Monoclinic In2GaNAs2 from first principles

This crystal was built from In2GaPAs2 (Cm; itself made from InAs by substitution) by replacing P by N.

Method
PBEsol: plane-wave DFT (VASP), gave the structure
PET-OMat-S: machine-learned potential, relaxed for itself

Computing times, on virtual CPUs of a shared server
Method | k-points | One run
PBEsol (VASP) | 6×6×5 | 4.4 min on 1 CPU
PET-OMat-S | n/a | under 1 s on 1 CPU
One run is the wall time to compute the 6-atom cell from scratch, at fixed geometry with those k-points, plus any analysis of its bands, orbitals and charges, which differs between methods.

Structure
The crystal is monoclinic (Cm). Its primitive cell in extended XYZ format, in Å:
6
Lattice="6.4856 -1.9698 0.0462 6.4856 1.9698 0.0462 -2.3224 0 5.0238" pbc="T T T"
N 7.215 0 3.408
Ga 9.113 0 3.041
As 10.627 0 4.995
As 3.445 0 1.803
In 0.222 0 4.358
In 6.068 0 1.558

Ga has 3 As at 2.44 to 2.47 and 1 N at 1.93 Å.

Stability
At 0 K, PET-OMat-S finds no imaginary vibration in a supercell of 48 atoms.

Properties
Property | PBEsol | PET-OMat-S
Formation energy (eV/atom) | −0.127 | −0.126
Volume per atom (Å³) | 21.46 | 22.42
Bulk modulus (GPa) | n/a | 68

It has no band gap in PBEsol.